Relaxed structures: NbAu2

In NbAu2, every Au atom was replaced by Cu, Zn or Cd. Each began in the structure of NbAu2, and the atoms and the lattice relaxed within its symmetry.

NbAu2 (P6/mmm), relaxed in AM05+SOC (VASP):
{"group": "P6/mmm", "cell": {"a": 4.6, "c": 2.724}, "sites": [["Au", "2d", "1/3", "2/3", 0.5], ["Nb", "1a", 0, 0, 0]]}

NbAu2 (P6/mmm), relaxed in r2SCAN+rVV10 (VASP):
{"group": "P6/mmm", "cell": {"a": 4.658, "c": 2.744}, "sites": [["Au", "2d", "1/3", "2/3", 0.5], ["Nb", "1a", 0, 0, 0]]}

NbAu2 (P6/mmm), relaxed in MS-PBEl (VASP):
{"group": "P6/mmm", "cell": {"a": 4.619, "c": 2.737}, "sites": [["Au", "2d", "1/3", "2/3", 0.5], ["Nb", "1a", 0, 0, 0]]}

NbAu2 (P6/mmm), relaxed in HISS+SOC (our DFT code):
{"group": "P6/mmm", "cell": {"a": 4.637, "c": 2.713}, "sites": [["Au", "2d", "1/3", "2/3", 0.5], ["Nb", "1a", 0, 0, 0]]}

NbCu2 (P6/mmm), relaxed in AM05+SOC (VASP):
{"group": "P6/mmm", "cell": {"a": 4.23, "c": 2.573}, "sites": [["Cu", "2d", "1/3", "2/3", 0.5], ["Nb", "1a", 0, 0, 0]]}

NbCu2 (P6/mmm), relaxed in r2SCAN+rVV10 (VASP):
{"group": "P6/mmm", "cell": {"a": 4.259, "c": 2.597}, "sites": [["Cu", "2d", "1/3", "2/3", 0.5], ["Nb", "1a", 0, 0, 0]]}

NbCu2 (P6/mmm), relaxed in MS-PBEl (VASP):
{"group": "P6/mmm", "cell": {"a": 4.246, "c": 2.592}, "sites": [["Cu", "2d", "1/3", "2/3", 0.5], ["Nb", "1a", 0, 0, 0]]}

NbCu2 (P6/mmm), relaxed in HISS+SOC (our DFT code):
{"group": "P6/mmm", "cell": {"a": 4.3, "c": 2.544}, "sites": [["Cu", "2d", "1/3", "2/3", 0.5], ["Nb", "1a", 0, 0, 0]]}

NbCu2 (P6/mmm), relaxed in WC (SIESTA):
{"group": "P6/mmm", "cell": {"a": 4.227, "c": 2.578}, "sites": [["Cu", "2d", "1/3", "2/3", 0.5], ["Nb", "1a", 0, 0, 0]]}

NbZn2 (P6/mmm), relaxed in PBEsol (our DFT code):
{"group": "P6/mmm", "cell": {"a": 4.183, "c": 2.961}, "sites": [["Nb", "1a", 0, 0, 0], ["Zn", "2d", "1/3", "2/3", 0.5]]}

NbZn2 (P6/mmm), relaxed in AM05+SOC (VASP):
{"group": "P6/mmm", "cell": {"a": 4.186, "c": 2.957}, "sites": [["Nb", "1a", 0, 0, 0], ["Zn", "2d", "1/3", "2/3", 0.5]]}

NbZn2 (P6/mmm), relaxed in r2SCAN+rVV10 (VASP):
{"group": "P6/mmm", "cell": {"a": 4.207, "c": 2.982}, "sites": [["Nb", "1a", 0, 0, 0], ["Zn", "2d", "1/3", "2/3", 0.5]]}

NbZn2 (P6/mmm), relaxed in MS-PBEl (VASP):
{"group": "P6/mmm", "cell": {"a": 4.198, "c": 2.99}, "sites": [["Nb", "1a", 0, 0, 0], ["Zn", "2d", "1/3", "2/3", 0.5]]}

NbZn2 (P6/mmm), relaxed in HSE06 (our DFT code):
{"group": "P6/mmm", "cell": {"a": 4.241, "c": 2.97}, "sites": [["Nb", "1a", 0, 0, 0], ["Zn", "2d", "1/3", "2/3", 0.5]]}

NbZn2 (P6/mmm), relaxed in HISS+SOC (our DFT code):
{"group": "P6/mmm", "cell": {"a": 4.225, "c": 2.958}, "sites": [["Nb", "1a", 0, 0, 0], ["Zn", "2d", "1/3", "2/3", 0.5]]}

NbZn2 (P6/mmm), relaxed in WC (SIESTA):
{"group": "P6/mmm", "cell": {"a": 4.196, "c": 2.934}, "sites": [["Nb", "1a", 0, 0, 0], ["Zn", "2d", "1/3", "2/3", 0.5]]}

NbCd2 (P6/mmm), relaxed in PBEsol (our DFT code):
{"group": "P6/mmm", "cell": {"a": 4.684, "c": 2.988}, "sites": [["Cd", "2d", "1/3", "2/3", 0.5], ["Nb", "1a", 0, 0, 0]]}

NbCd2 (P6/mmm), relaxed in AM05+SOC (VASP):
{"group": "P6/mmm", "cell": {"a": 4.695, "c": 2.982}, "sites": [["Cd", "2d", "1/3", "2/3", 0.5], ["Nb", "1a", 0, 0, 0]]}

NbCd2 (P6/mmm), relaxed in r2SCAN+rVV10 (VASP):
{"group": "P6/mmm", "cell": {"a": 4.708, "c": 3.036}, "sites": [["Cd", "2d", "1/3", "2/3", 0.5], ["Nb", "1a", 0, 0, 0]]}

NbCd2 (P6/mmm), relaxed in MS-PBEl (VASP):
{"group": "P6/mmm", "cell": {"a": 4.711, "c": 3.034}, "sites": [["Cd", "2d", "1/3", "2/3", 0.5], ["Nb", "1a", 0, 0, 0]]}

NbCd2 (P6/mmm), relaxed in HSE06 (our DFT code):
{"group": "P6/mmm", "cell": {"a": 4.713, "c": 3.037}, "sites": [["Cd", "2d", "1/3", "2/3", 0.5], ["Nb", "1a", 0, 0, 0]]}

NbCd2 (P6/mmm), relaxed in HISS+SOC (our DFT code):
{"group": "P6/mmm", "cell": {"a": 4.706, "c": 3.023}, "sites": [["Cd", "2d", "1/3", "2/3", 0.5], ["Nb", "1a", 0, 0, 0]]}

NbCd2 (P6/mmm), relaxed in WC (SIESTA):
{"group": "P6/mmm", "cell": {"a": 4.742, "c": 2.929}, "sites": [["Cd", "2d", "1/3", "2/3", 0.5], ["Nb", "1a", 0, 0, 0]]}

NbCu2 (P6/mmm), held on the lattice of NbAu2, relaxed in r2SCAN (our DFT code):
{"group": "P6/mmm", "cell": {"a": 4.663, "c": 2.743}, "sites": [["Cu", "2d", "1/3", "2/3", 0.5], ["Nb", "1a", 0, 0, 0]]}

NbCu2 (P6/mmm), held on the lattice of NbAu2, relaxed in PBEsol (our DFT code):
{"group": "P6/mmm", "cell": {"a": 4.62, "c": 2.731}, "sites": [["Cu", "2d", "1/3", "2/3", 0.5], ["Nb", "1a", 0, 0, 0]]}

NbCu2 (P6/mmm), held on the lattice of NbAu2, relaxed in AM05+SOC (VASP):
{"group": "P6/mmm", "cell": {"a": 4.6, "c": 2.724}, "sites": [["Cu", "2d", "1/3", "2/3", 0.5], ["Nb", "1a", 0, 0, 0]]}

NbCu2 (P6/mmm), held on the lattice of NbAu2, relaxed in r2SCAN+rVV10 (VASP):
{"group": "P6/mmm", "cell": {"a": 4.658, "c": 2.744}, "sites": [["Cu", "2d", "1/3", "2/3", 0.5], ["Nb", "1a", 0, 0, 0]]}

NbCu2 (P6/mmm), held on the lattice of NbAu2, relaxed in MS-PBEl (VASP):
{"group": "P6/mmm", "cell": {"a": 4.62, "c": 2.737}, "sites": [["Cu", "2d", "1/3", "2/3", 0.5], ["Nb", "1a", 0, 0, 0]]}

NbCu2 (P6/mmm), held on the lattice of NbAu2, relaxed in HSE06 (our DFT code):
{"group": "P6/mmm", "cell": {"a": 4.659, "c": 2.723}, "sites": [["Cu", "2d", "1/3", "2/3", 0.5], ["Nb", "1a", 0, 0, 0]]}

NbCu2 (P6/mmm), held on the lattice of NbAu2, relaxed in HISS+SOC (our DFT code):
{"group": "P6/mmm", "cell": {"a": 4.638, "c": 2.713}, "sites": [["Cu", "2d", "1/3", "2/3", 0.5], ["Nb", "1a", 0, 0, 0]]}

NbCu2 (P6/mmm), held on the lattice of NbAu2, relaxed in WC (SIESTA):
{"group": "P6/mmm", "cell": {"a": 4.642, "c": 2.735}, "sites": [["Cu", "2d", "1/3", "2/3", 0.5], ["Nb", "1a", 0, 0, 0]]}
